Relaxed structures: Ba2AuP

In Ba2AuP, a fraction x of the P atoms was replaced by As. Every composition used one cell of 12 atoms with 3 of these sites, and the atoms and the lattice relaxed.

Ba2AuP (I4/mmm), relaxed in r2SCAN (VASP):
{"group": "I4/mmm", "cell": {"a": 5.57, "c": 7.875}, "sites": [["Au", "2a", 0, 0, 0], ["Ba", "4d", 0, 0.5, 0.25], ["P", "2b", 0, 0, 0.5]]}

Ba2AuP (I4/mmm), relaxed in PBEsol (VASP):
{"group": "I4/mmm", "cell": {"a": 5.468, "c": 7.731}, "sites": [["Au", "2a", 0, 0, 0], ["Ba", "4d", 0, 0.5, 0.25], ["P", "2b", 0, 0, 0.5]]}

Ba2AuP (started in I4/mmm), relaxed in SOGGA11 (VASP):
{"group": "Immm", "cell": {"a": 5.615, "b": 5.616, "c": 7.94}, "sites": [["Au", "2a", 0, 0, 0], ["Ba", "4j", 0, 0.5, 0.25], ["P", "2c", 0, 0, 0.5]]}

Ba6Au3AsP2 (Immm), relaxed in PBEsol (VASP):
{"group": "Immm", "cell": {"a": 5.491, "b": 7.767, "c": 16.474}, "sites": [["As", "2a", 0, 0, 0], ["Au", "2d", 0, 0.5, 0], ["Au", "4j", 0, 0.5, 0.3368], ["Ba", "4h", 0, 0.2442, 0.5], ["Ba", "8l", 0, 0.2527, 0.1689], ["P", "4i", 0, 0, 0.3331]]}

Ba6Au3AsP2 (Immm), relaxed in SOGGA11 (VASP):
{"group": "Immm", "cell": {"a": 5.64, "b": 7.979, "c": 16.925}, "sites": [["As", "2a", 0, 0, 0], ["Au", "2d", 0, 0.5, 0], ["Au", "4j", 0, 0.5, 0.3359], ["Ba", "4h", 0, 0.2455, 0.5], ["Ba", "8l", 0, 0.2521, 0.1685], ["P", "4i", 0, 0, 0.3334]]}

Ba6Au3As2P (Immm), relaxed in PBEsol (VASP):
{"group": "Immm", "cell": {"a": 5.515, "b": 7.802, "c": 16.549}, "sites": [["As", "4j", 0, 0.5, 0.3335], ["Au", "2a", 0, 0, 0], ["Au", "4i", 0, 0, 0.3299], ["Ba", "4h", 0, 0.2444, 0.5], ["Ba", "8l", 0, 0.253, 0.1644], ["P", "2d", 0, 0.5, 0]]}

Ba2AuAs (Immm), relaxed in r2SCAN (VASP):
{"group": "Immm", "cell": {"a": 5.641, "b": 5.642, "c": 7.977}, "sites": [["As", "2c", 0, 0, 0.5], ["Au", "2a", 0, 0, 0], ["Ba", "4j", 0, 0.5, 0.25]]}

Ba2AuAs (Immm), relaxed in PBEsol (VASP):
{"group": "Immm", "cell": {"a": 5.542, "b": 5.543, "c": 7.835}, "sites": [["As", "2c", 0, 0, 0.5], ["Au", "2a", 0, 0, 0], ["Ba", "4j", 0, 0.5, 0.2501]]}

Ba2AuAs (Immm), relaxed in SOGGA11 (VASP):
{"group": "Immm", "cell": {"a": 5.695, "b": 5.697, "c": 8.054}, "sites": [["As", "2c", 0, 0, 0.5], ["Au", "2a", 0, 0, 0], ["Ba", "4j", 0, 0.5, 0.25]]}
